Relaxed structures: SnO2

Films of SnO2 with (010) faces were cut to different thicknesses. Each has the bulk's composition, and bare surfaces. The in-plane lattice was held at the bulk's, and all atoms relaxed.

The (010) surface of SnO2 (Pbcn), 5.8 Å film, relaxed in PBE (GPAW):
12
Lattice="5.2933 0 0 0 4.7779 0 0 0 17.5828" pbc="T T F"
O 2.627 2.422 6.428
O 4.939 4.745 6.428
Sn 1.136 3.583 7.106
Sn 3.783 1.194 7.652
O 2.161 0.085 8.245
O 0.112 2.304 8.245
O 4.807 0.085 9.337
O 2.759 2.304 9.337
Sn 1.136 1.194 9.931
Sn 3.783 3.583 10.476
O 5.274 2.422 11.155
O 2.292 4.745 11.155

The (010) surface of SnO2 (Pbcn), 8.7 Å film, relaxed in PBE (GPAW):
18
Lattice="5.2933 0 0 0 4.7779 0 0 0 20.4978" pbc="T T F"
O 2.643 2.42 6.446
O 4.923 4.747 6.446
Sn 1.136 3.583 7.068
Sn 3.783 1.194 7.722
O 2.12 0.093 8.235
O 0.152 2.296 8.235
O 4.716 0.092 9.387
O 2.85 2.297 9.387
Sn 1.136 1.194 9.816
Sn 3.783 3.583 10.681
O 0.203 2.481 11.111
O 2.069 4.686 11.111
O 2.799 2.482 12.263
O 4.767 4.684 12.263
Sn 1.136 3.583 12.776
Sn 3.783 1.194 13.429
O 2.276 0.031 14.051
O 5.29 2.358 14.051

The (010) surface of SnO2 (Pbcn), 11.7 Å film, relaxed in PBE (GPAW):
24
Lattice="5.2933 0 0 0 4.7779 0 0 0 23.4127" pbc="T T F"
O 2.645 2.419 6.453
O 4.921 4.747 6.453
Sn 1.136 3.583 7.066
Sn 3.783 1.194 7.735
O 2.118 0.094 8.234
O 0.155 2.295 8.234
O 4.711 0.089 9.401
O 2.855 2.299 9.401
Sn 1.136 1.194 9.803
Sn 3.783 3.583 10.718
O 0.222 2.486 11.101
O 2.05 4.681 11.101
O 2.869 2.486 12.311
O 4.697 4.681 12.311
Sn 1.136 3.583 12.694
Sn 3.783 1.194 13.61
O 2.065 0.089 14.012
O 0.208 2.299 14.012
O 4.765 0.094 15.179
O 2.801 2.295 15.179
Sn 1.136 1.194 15.677
Sn 3.783 3.583 16.347
O 5.292 2.419 16.96
O 2.274 4.747 16.96
